Crystal record: MgMnPt2 (Pmmm)

The starting structure is a calculated one from the Alexandria database (agm003186593).

Method
We optimised the atoms and lattice with plane-wave r2SCAN in our DFT code, keeping the symmetry. For comparison we relaxed it with the hybrid HSE06 (our DFT code) and PBEsol (our DFT code).

Computing times, on virtual CPUs of a shared AMD EPYC server
Method | k-points | One run
r2SCAN (our DFT code) | 10×9×5 | 3 min on 1 CPU
PBEsol (our DFT code) | 10×9×5 | 2.1 min on 1 CPU
rSCAN (VASP) | 10×9×5 | not given
TASK (VASP) | 10×9×5 | not given
HSE12 (our DFT code) | 8×7×4 | 81 s on 8 CPUs
HSE06 (our DFT code) | 8×7×4 | 65 s on 8 CPUs
PBEsol+DMFT (w2dynamics) | 16×14×14 | not given
One run is the wall time to compute the 8-atom cell from scratch, at fixed geometry with those k-points, plus any analysis of its bands, orbitals and charges, which differs between methods. DMFT's k-points and times are for primitive cells, which can have fewer atoms, and one run covers its bands and all the iterations of its loop.

To within 0.02 Å, the relaxed crystal has the higher symmetry P4/mmm. In a test of crystals so near a higher symmetry, about one in twenty had stopped over 1 meV per atom short of its minimum. The formation energy's elemental references include antiferromagnetic fcc Mn. HSE06 tends to make a metal's bands too wide and its moments too large, so a GGA is often nearer to measurement. The density of states is a broadened average over interpolated bands, and can be 20% or more from the value at the Fermi level itself. Bulk MgMnPt2 was computed with one antiparallel order, which can lower its symmetry. At its relaxed geometry under PBEsol, the parallel order ends about 30 meV per magnetic atom higher, and no other order was tried.

Properties
Property | Method and value
Formation energy (eV/atom) | r2SCAN gives −0.810, HSE06 gives −0.905, PBEsol gives −0.550
Volume per atom (Å³) | r2SCAN gives 15.17, HSE06 gives 15.39, PBEsol gives 14.75
Bulk modulus (GPa) | HSE06 gives 147, PBEsol gives 164
Density of states within 0.4 eV of E_F (states/eV per atom) | r2SCAN gives 0.29, HSE06 gives 0.21, PBEsol gives 0.39

It has no band gap in r2SCAN. It has none in HSE12 or HSE06 either. Dynamical mean-field theory (PBEsol+DMFT in w2dynamics; U = 6 eV and J = 0.76 eV on Mn d) describes the paramagnet at 600 K. Such results depend on U and J. The paramagnet is a bad metal, in which d electrons of Mn scatter too strongly to form quasiparticles, so it has no mass enhancement. It has unscreened d moments of up to 4.0 μB.

Stability
At 0 K, r2SCAN finds no imaginary vibration at the zone centre.

Structure
data_MgMnPt2
_symmetry_space_group_name_H-M 'Pmmm'
_symmetry_Int_Tables_number 47
_cell_length_a 3.516
_cell_length_b 4.153
_cell_length_c 4.154
_cell_angle_alpha 90
_cell_angle_beta 90
_cell_angle_gamma 90
loop_
_atom_site_label
_atom_site_fract_x
_atom_site_fract_y
_atom_site_fract_z
Mg1 0 0 0
Mn1 0 0.5 0.5
Pt1 0.5 0.5 0
Pt2 0.5 0 0.5